Relaxed structures: Cu2ZnSnS4

In Cu2ZnSnS4, one S atom in 16 was replaced by O, I or Bi. All runs used one cell of 32 atoms, in which the atoms and the lattice relaxed.

Cu2ZnSnS4 (I-4), relaxed in r2SCAN+D3(BJ):
{"group": "I-4", "cell": {"a": 5.385, "c": 10.758}, "sites": [["Cu", "2a", 0, 0, 0], ["Cu", "2c", 0, 0.5, 0.25], ["S", "8g", 0.2353, 0.7419, 0.1207], ["Sn", "2d", 0, 0.5, 0.75], ["Zn", "2b", 0, 0, 0.5]]}

Cu2ZnSnS4 (I-4), relaxed in PBEsol0:
{"group": "I-4", "cell": {"a": 5.383, "c": 10.747}, "sites": [["Cu", "2a", 0, 0, 0], ["Cu", "2c", 0, 0.5, 0.25], ["S", "8g", 0.2393, 0.744, 0.1216], ["Sn", "2d", 0, 0.5, 0.75], ["Zn", "2b", 0, 0, 0.5]]}

O substituting for S in Cu2ZnSnS4 (I-4), 1 in 16, relaxed in r2SCAN:
32
Lattice="-5.3718 -5.377 0.0017 -5.4145 5.4196 -0.031 -0.0505 5.4308 -10.7506" pbc="T T T"
Zn -8.137 2.798 -10.759
Cu -5.464 5.483 -10.687
Zn -8.135 8.144 -10.75
S -1.418 4.177 -9.453
S -4.044 1.297 -9.429
S -6.891 4.22 -9.391
S -4.072 6.796 -9.412
Sn -5.441 2.765 -8.087
Cu -2.773 5.442 -8.11
Cu -8.288 5.387 -7.982
Sn -5.397 8.29 -7.998
O -9.729 4.223 -6.917
S -6.805 1.301 -6.709
S -3.997 4.126 -6.681
S -6.865 6.769 -6.729
Zn -5.264 -0.117 -5.574
Cu -2.733 2.713 -5.379
Zn -5.425 5.487 -5.448
Cu -7.815 2.492 -5.153
S -4.124 1.376 -4.152
S -6.655 -1.405 -4.14
S -9.499 1.498 -4.082
S -6.698 4.071 -4.094
Sn -8.046 0.035 -2.75
Cu -5.403 2.701 -2.76
Cu -5.389 -2.623 -2.671
Sn -2.737 0.033 -2.672
S -4.128 4.026 -1.371
S -6.654 1.423 -1.316
S -1.289 1.424 -1.299
S -4.128 -1.357 -1.232
Cu -5.41 5.429 -0.073

O substituting for S in Cu2ZnSnS4 (I-4), 1 in 16, relaxed in PBEsol (doubtful: this method may have relaxed the cell to another structure than the given one):
32
Lattice="-5.3339 -5.3386 0.0034 -5.3436 5.3483 0.0041 0.0027 5.3428 -10.6228" pbc="T T T"
Cu -5.348 5.363 -10.542
Zn -7.964 7.997 -10.541
S -3.938 1.198 -9.29
S -6.787 4.134 -9.281
S -1.311 4.107 -9.298
S -3.944 6.636 -9.299
Sn -5.342 2.682 -7.966
Cu -2.646 5.351 -7.973
Cu -8.113 5.257 -7.822
Sn -5.225 8.112 -7.818
S -6.749 1.291 -6.564
O -9.439 4.02 -6.637
S -3.898 4.068 -6.579
S -6.773 6.636 -6.584
Zn -5.184 -0.129 -5.47
Cu -8.095 2.73 -5.434
Cu -2.667 2.664 -5.295
Zn -5.358 5.344 -5.302
S -6.564 -1.429 -4.079
S -4.069 1.378 -4.084
S -9.411 1.492 -4.07
S -6.701 3.904 -4.09
Sn -7.961 0.049 -2.721
Cu -5.365 2.666 -2.728
Cu -5.313 -2.635 -2.626
Sn -2.676 -0.002 -2.636
S -4.097 3.976 -1.363
S -6.552 1.403 -1.262
S -1.228 1.401 -1.265
S -4.088 -1.38 -1.184
Zn -8.021 -2.636 -0.017
Cu -10.649 0.001 -0.015

O substituting for S in Cu2ZnSnS4 (I-4), 1 in 16, relaxed in r2SCAN+D3(BJ):
32
Lattice="-5.3438 -5.3496 0.0015 -5.3751 5.3808 -0.0169 -0.031 5.3834 -10.6728" pbc="T T T"
Cu -5.412 5.428 -10.601
Zn -8.052 8.067 -10.646
S -1.376 4.136 -9.377
S -3.993 1.262 -9.35
S -6.838 4.179 -9.317
S -4.021 6.731 -9.342
Sn -5.389 2.73 -8.027
Cu -2.729 5.389 -8.047
Cu -8.223 5.307 -7.881
Sn -5.33 8.207 -7.914
O -9.615 4.136 -6.807
S -6.752 1.278 -6.654
S -6.816 6.706 -6.667
S -3.957 4.093 -6.626
Zn -5.213 -0.129 -5.524
Zn -5.386 5.432 -5.393
Cu -2.703 2.689 -5.333
Cu -7.829 2.516 -5.182
S -6.608 -1.402 -4.108
S -4.095 1.367 -4.117
S -9.45 1.49 -4.058
S -6.671 4.024 -4.071
Sn -7.995 0.04 -2.734
Cu -5.37 2.685 -2.739
Cu -5.354 -2.612 -2.643
Sn -2.715 0.026 -2.647
S -4.1 4.003 -1.365
S -6.605 1.412 -1.3
S -1.273 1.415 -1.284
S -4.1 -1.358 -1.21
Cu -10.703 0.04 -0.054
Zn -8.041 -2.621 -0.009

O substituting for S in Cu2ZnSnS4 (I-4), 1 in 16, relaxed in PBEsol0:
32
Lattice="-5.3426 -5.3411 0.0017 -5.38 5.3784 -0.0315 -0.0483 5.3927 -10.6882" pbc="T T T"
Zn -8.085 2.781 -10.694
Zn -8.087 8.083 -10.693
Cu -5.432 5.449 -10.623
S -4.023 1.302 -9.364
S -1.407 4.138 -9.398
S -6.833 4.171 -9.326
S -4.051 6.771 -9.349
Cu -2.754 5.408 -8.058
Sn -5.404 2.741 -8.038
Sn -5.383 8.222 -7.969
Cu -8.251 5.321 -7.919
O -9.7 4.152 -6.88
S -6.742 1.298 -6.676
S -3.988 4.088 -6.65
S -6.802 6.73 -6.695
Zn -5.235 -0.133 -5.549
Zn -5.384 5.452 -5.414
Cu -2.72 2.694 -5.342
Cu -7.773 2.502 -5.136
S -6.629 -1.378 -4.105
S -4.091 1.335 -4.124
S -9.424 1.469 -4.051
S -6.657 4.062 -4.059
Cu -5.358 -2.609 -2.653
Sn -8.001 0.032 -2.732
Sn -2.717 0.032 -2.655
Cu -5.363 2.676 -2.749
S -4.082 4.002 -1.373
S -6.631 1.402 -1.322
S -1.299 1.407 -1.3
S -4.086 -1.337 -1.236
Cu -5.372 5.39 -0.075

I substituting for S in Cu2ZnSnS4 (I-4), 1 in 16, relaxed in r2SCAN:
32
Lattice="-5.4433 -5.4287 0.0333 -5.496 5.4814 -0.0064 0.0005 5.4947 -10.9893" pbc="T T T"
S -4.024 1.413 -9.682
S -6.789 4.238 -9.671
S -1.48 4.339 -9.74
S -3.866 6.698 -9.727
Sn -5.946 7.73 -8.73
Cu -7.967 5.767 -8.429
Sn -5.427 2.798 -8.213
Cu -2.71 5.471 -8.2
I -9.609 4.088 -6.911
S -6.881 1.392 -6.798
S -4.019 4.197 -6.784
S -7.004 6.783 -6.594
Zn -5.488 5.471 -5.454
Cu -2.792 2.787 -5.435
Zn -5.58 0.186 -5.303
Cu -8.014 2.603 -5.264
S -6.824 -1.361 -4.099
S -9.589 1.457 -4.093
S -4.159 1.528 -4.062
S -6.758 4.051 -4.061
Cu -5.463 -2.694 -2.791
Sn -2.711 0.049 -2.738
Sn -8.205 0.049 -2.646
Cu -5.479 2.768 -2.631
S -4.213 -1.349 -1.417
S -1.246 1.448 -1.375
S -4.167 4.08 -1.255
S -6.792 1.475 -1.248
Zn -2.788 -2.565 -0.052
Cu -5.442 -5.405 0.023
Zn -8.135 -2.703 0.021
Cu -5.406 0.068 -0.022

I substituting for S in Cu2ZnSnS4 (I-4), 1 in 16, relaxed in PBEsol:
32
Lattice="-5.4144 -5.3986 0.0173 -5.4558 5.44 -0.0056 -0.0091 5.4421 -10.885" pbc="T T T"
S -1.529 4.313 -9.651
S -4.005 1.346 -9.615
S -6.782 4.207 -9.602
S -3.845 6.573 -9.641
Sn -5.838 7.74 -8.636
Cu -7.936 5.699 -8.352
Sn -5.4 2.762 -8.148
Cu -2.701 5.421 -8.087
I -9.515 4.074 -6.847
S -6.872 1.353 -6.734
S -3.977 4.156 -6.711
S -6.948 6.741 -6.595
Cu -2.758 2.756 -5.4
Zn -5.444 5.431 -5.417
Zn -5.56 0.183 -5.242
Cu -7.978 2.583 -5.224
S -6.773 -1.399 -4.086
S -9.553 1.46 -4.083
S -4.132 1.537 -4.052
S -6.698 3.999 -4.054
Cu -5.437 -2.689 -2.773
Sn -2.697 0.037 -2.708
Sn -8.162 0.032 -2.627
Cu -5.439 2.745 -2.626
S -4.224 -1.365 -1.395
S -1.215 1.443 -1.337
S -6.717 1.473 -1.24
S -4.179 4.02 -1.225
Zn -2.782 -2.581 -0.068
Zn -8.096 -2.701 0.009
Cu -0.01 0.012 -0.003
Cu -5.395 0.052 -0.026

I substituting for S in Cu2ZnSnS4 (I-4), 1 in 16, relaxed in r2SCAN+D3(BJ):
32
Lattice="-5.4124 -5.3962 0.0297 -5.466 5.4498 -0.008 -0.0051 5.4606 -10.9227" pbc="T T T"
S -1.47 4.313 -9.674
S -3.839 6.657 -9.657
S -4.005 1.403 -9.625
S -6.757 4.213 -9.613
Sn -5.951 7.643 -8.715
Cu -7.945 5.718 -8.361
Sn -5.401 2.78 -8.165
Cu -2.69 5.436 -8.139
I -9.568 4.051 -6.892
S -6.842 1.385 -6.756
S -3.998 4.172 -6.743
S -6.962 6.749 -6.552
Cu -2.779 2.775 -5.401
Zn -5.456 5.438 -5.422
Zn -5.536 0.177 -5.283
Cu -7.985 2.607 -5.249
S -6.783 -1.353 -4.081
S -9.537 1.453 -4.076
S -4.137 1.522 -4.04
S -6.721 4.027 -4.04
Cu -5.432 -2.677 -2.782
Sn -2.694 0.052 -2.723
Sn -8.157 0.052 -2.635
Cu -5.449 2.753 -2.615
S -4.196 -1.336 -1.411
S -1.234 1.442 -1.363
S -6.755 1.473 -1.238
S -4.144 4.055 -1.247
Zn -2.777 -2.54 -0.054
Cu -5.407 -5.37 0.02
Zn -8.089 -2.684 0.018
Cu -5.375 0.075 -0.019

Bi substituting for S in Cu2ZnSnS4 (I-4), 1 in 16, relaxed in r2SCAN:
32
Lattice="-5.4662 -5.4647 -0.0116 -5.4257 5.4243 0.0143 0.0229 5.4188 -10.9889" pbc="T T T"
Cu -0.063 5.411 -10.956
Zn -2.719 8.054 -10.953
S -6.771 4.059 -9.767
S -4.081 1.26 -9.732
S -1.489 4.102 -9.711
S -4.076 6.625 -9.714
Cu -7.921 5.579 -8.526
Cu -2.746 5.406 -8.265
Sn -5.392 8.182 -8.299
Sn -5.424 2.682 -8.243
S -6.896 1.237 -6.866
S -6.853 6.758 -6.868
S -4.008 4.089 -6.826
Bi -9.153 4.203 -6.691
Cu -2.712 2.697 -5.506
Zn -5.424 5.452 -5.536
Zn -5.557 0.056 -5.313
Cu -7.879 2.44 -5.236
S -6.854 -1.465 -4.13
S -9.566 1.365 -4.143
S -4.131 1.506 -4.092
S -6.662 4.017 -4.091
Cu -5.498 -2.77 -2.788
Sn -2.741 0.001 -2.751
Sn -8.255 -0.098 -2.669
Cu -5.441 2.713 -2.636
S -4.192 -1.44 -1.426
S -6.782 1.349 -1.342
S -1.301 1.389 -1.348
S -4.193 4.006 -1.2
Zn -2.781 -2.723 -0.065
Cu -5.449 -0.045 -0.093

Bi substituting for S in Cu2ZnSnS4 (I-4), 1 in 16, relaxed in PBEsol:
32
Lattice="-5.4168 -5.4158 -0.0107 -5.383 5.3821 0.0121 0.0183 5.3763 -10.9354" pbc="T T T"
Cu -0.071 5.369 -10.906
Zn -2.7 7.987 -10.902
S -4.043 1.229 -9.695
S -6.73 4.052 -9.727
S -1.494 4.094 -9.67
S -4.041 6.553 -9.67
Cu -7.852 5.549 -8.492
Sn -5.349 8.127 -8.265
Sn -5.375 2.669 -8.202
Cu -2.736 5.358 -8.226
S -6.87 1.219 -6.838
S -3.948 4.072 -6.779
S -6.825 6.698 -6.829
Bi -9.062 4.186 -6.633
Cu -2.691 2.677 -5.479
Zn -5.38 5.412 -5.512
Zn -5.533 0.093 -5.277
Cu -7.799 2.411 -5.201
S -6.777 -1.47 -4.125
S -9.495 1.387 -4.135
S -4.104 1.525 -4.086
S -6.586 3.961 -4.084
Cu -5.45 -2.746 -2.776
Sn -8.189 -0.098 -2.659
Sn -2.72 -0.005 -2.743
Cu -5.389 2.696 -2.62
S -4.183 -1.439 -1.406
S -6.701 1.35 -1.333
S -1.268 1.388 -1.336
S -4.183 3.962 -1.176
Zn -2.756 -2.706 -0.07
Cu -5.406 -0.044 -0.094

Bi substituting for S in Cu2ZnSnS4 (I-4), 1 in 16, relaxed in r2SCAN+D3(BJ):
32
Lattice="-5.4346 -5.4337 -0.012 -5.3912 5.3904 0.015 0.0246 5.3851 -10.9286" pbc="T T T"
Cu -0.067 5.379 -10.894
Zn -2.699 8 -10.889
S -4.057 1.246 -9.681
S -6.728 4.03 -9.719
S -1.485 4.077 -9.657
S -4.052 6.58 -9.659
Cu -7.865 5.545 -8.485
Sn -5.352 8.139 -8.25
Sn -5.389 2.664 -8.196
Cu -2.73 5.372 -8.217
S -6.855 1.22 -6.831
S -3.981 4.065 -6.786
S -6.811 6.717 -6.832
Bi -9.084 4.179 -6.648
Cu -2.694 2.677 -5.478
Zn -5.39 5.422 -5.507
Zn -5.524 0.055 -5.28
Cu -7.82 2.417 -5.201
S -6.813 -1.462 -4.111
S -9.51 1.358 -4.123
S -4.108 1.502 -4.072
S -6.613 3.991 -4.069
Cu -5.467 -2.758 -2.776
Sn -8.21 -0.103 -2.653
Sn -2.725 0 -2.739
Cu -5.406 2.696 -2.616
S -4.171 -1.437 -1.42
S -6.74 1.34 -1.336
S -1.291 1.383 -1.341
S -4.172 3.978 -1.184
Zn -2.767 -2.711 -0.066
Cu -5.415 -0.046 -0.097
